Relaxed structures: CdTe

Biaxial strain was applied to CdTe in the (111) plane. Positive strain is tensile. The atoms and the rest of the lattice relaxed, so that the only stress is the imposed one.

CdTe (F-43m), +1% biaxial strain in the (111) plane, relaxed in PBEsol (GPAW):
{"group": "R3m", "cell": {"a": 4.621, "c": 11.115}, "sites": [["Cd", "3a", 0, 0, 0.0012], ["Te", "3a", 0, 0, 0.7488]]}

CdTe (F-43m), +2% biaxial strain in the (111) plane, relaxed in PBEsol (GPAW):
{"group": "R3m", "cell": {"a": 4.667, "c": 11.026}, "sites": [["Cd", "3a", 0, 0, 0.0024], ["Te", "3a", 0, 0, 0.7476]]}

CdTe (F-43m), +3% biaxial strain in the (111) plane, relaxed in PBEsol (GPAW):
{"group": "R3m", "cell": {"a": 4.712, "c": 10.939}, "sites": [["Cd", "3a", 0, 0, 0.0035], ["Te", "3a", 0, 0, 0.7465]]}

CdTe (F-43m), +3% biaxial strain in the (111) plane, relaxed in PBE (VASP):
{"group": "R3m", "cell": {"a": 4.822, "c": 11.21}, "sites": [["Cd", "3a", 0, 0, 0.0031], ["Te", "3a", 0, 0, 0.7469]]}

CdTe (F-43m), +3% biaxial strain in the (111) plane, relaxed in r2SCAN (VASP):
{"group": "R3m", "cell": {"a": 4.776, "c": 11.092}, "sites": [["Cd", "3a", 0, 0, 0.0034], ["Te", "3a", 0, 0, 0.7466]]}

CdTe (F-43m), +3% biaxial strain in the (111) plane, other dimensions held, relaxed in PBEsol (GPAW):
{"group": "R3m", "cell": {"a": 4.712, "c": 11.206}, "sites": [["Cd", "3a", 0, 0, 0.0017], ["Te", "3a", 0, 0, 0.7483]]}

CdTe (F-43m), +3% biaxial strain in the (111) plane, other dimensions held, relaxed in PBE (VASP):
{"group": "R3m", "cell": {"a": 4.822, "c": 11.467}, "sites": [["Cd", "3a", 0, 0, 0.0016], ["Te", "3a", 0, 0, 0.7484]]}

CdTe (F-43m), +3% biaxial strain in the (111) plane, other dimensions held, relaxed in r2SCAN (VASP):
{"group": "R3m", "cell": {"a": 4.776, "c": 11.359}, "sites": [["Cd", "3a", 0, 0, 0.0017], ["Te", "3a", 0, 0, 0.7483]]}
